Relaxed structures: IrAl2

Biaxial strain was applied to IrAl2 in the (001) plane. Positive strain is tensile. The atoms and the rest of the lattice relaxed, so that the only stress is the imposed one.

IrAl2 (P4/mmm), +1% biaxial strain in the (001) plane, relaxed in PBE (GPAW):
{"group": "P4/mmm", "cell": {"a": 4.333, "c": 2.806}, "sites": [["Al", "2f", 0, 0.5, 0], ["Ir", "1b", 0, 0, 0.5]]}

IrAl2 (P4/mmm), +2% biaxial strain in the (001) plane, relaxed in PBE (GPAW):
{"group": "P4/mmm", "cell": {"a": 4.376, "c": 2.796}, "sites": [["Al", "2f", 0, 0.5, 0], ["Ir", "1b", 0, 0, 0.5]]}

IrAl2 (P4/mmm), +3% biaxial strain in the (001) plane, relaxed in PBE (GPAW):
{"group": "P4/mmm", "cell": {"a": 4.419, "c": 2.787}, "sites": [["Al", "2f", 0, 0.5, 0], ["Ir", "1b", 0, 0, 0.5]]}

IrAl2 (P4/mmm), +3% biaxial strain in the (001) plane, other dimensions held, relaxed in PBE (GPAW):
{"group": "P4/mmm", "cell": {"a": 4.419, "c": 2.817}, "sites": [["Al", "2f", 0, 0.5, 0], ["Ir", "1b", 0, 0, 0.5]]}
